SrMg2InSn (I4mm)

The starting structure is a calculated one from the Open Quantum Materials Database.

The geometry is from r2SCAN (our DFT code, 500 eV cutoff) under symmetry constraints. Values from PBEsol (our DFT code) follow a separate relaxation.

Computing times, on virtual CPUs of a shared AMD EPYC server
Method | k-points | One run
r2SCAN (our DFT code) | 8×8×8 | 60 s on 1 CPU
PBEsol (our DFT code) | 8×8×8 | 40 s on 1 CPU
MS-B86bl (VASP) | 8×8×8 | not given
SCAN (VASP) | 8×8×8 | not given
HSE06 (our DFT code) | 7×7×7 | 67 s on 4 CPUs
One run is the wall time to compute the 5-atom cell from scratch, at fixed geometry with those k-points, plus any analysis of its bands, orbitals and charges, which differs between methods.

The plasma energy is the unscreened one, from the bands' slopes on the Fermi surface, which was sampled on a fine grid of its own, and not on the k-mesh. It is not the plasmon's energy, which is shifted by transitions between bands. Among metals that have been measured, Drude fits to optical data mostly come within 10% of such values for simple and noble metals. They are up to about 40% lower for transition metals and their compounds, and lower still for strongly correlated ones. The mean over directions is a root mean square, and can be far from the value in any one direction: here the values in the basal plane and along c differ by a factor of up to 1.7. The resistivity is only the part that phonons cause in a perfect, ordered crystal, by the Boltzmann equation with harmonic phonons and no thermal expansion. In tests, half of 74 compounds measured 1.1 to 2 times r2SCAN's value, or 1.2 to 2.1 times PBEsol's, in part from their defects. A quarter measured more, carbides often several times as much, and a few about a third less than was computed. The mean over directions is the inverse of the mean conductivity, and is near a polycrystal's value.

data_SrMg2InSn
_symmetry_space_group_name_H-M 'I4mm'
_symmetry_Int_Tables_number 107
_cell_length_a 4.708
_cell_length_b 4.708
_cell_length_c 12.602
_cell_angle_alpha 90
_cell_angle_beta 90
_cell_angle_gamma 90
loop_
_atom_site_label
_atom_site_fract_x
_atom_site_fract_y
_atom_site_fract_z
Mg1 0 0.5 0.2512
Sr1 0 0 0.9985
In1 0 0 0.6144
Sn1 0 0 0.3892

Formation energy (eV/atom): r2SCAN gives −0.476, PBEsol gives −0.417
Volume per atom (Å³): r2SCAN gives 27.94, PBEsol gives 27.29
Resistivity from phonons at 300 K (mean over directions), in μΩ cm: r2SCAN gives 14.7, PBEsol gives 15.3
Drude plasma energy (mean over directions), in eV: r2SCAN gives 4.02, PBEsol gives 4.07

It has no band gap in r2SCAN. It has none in HSE06 either.

At 0 K, r2SCAN finds no imaginary vibration in a supercell of 135 atoms.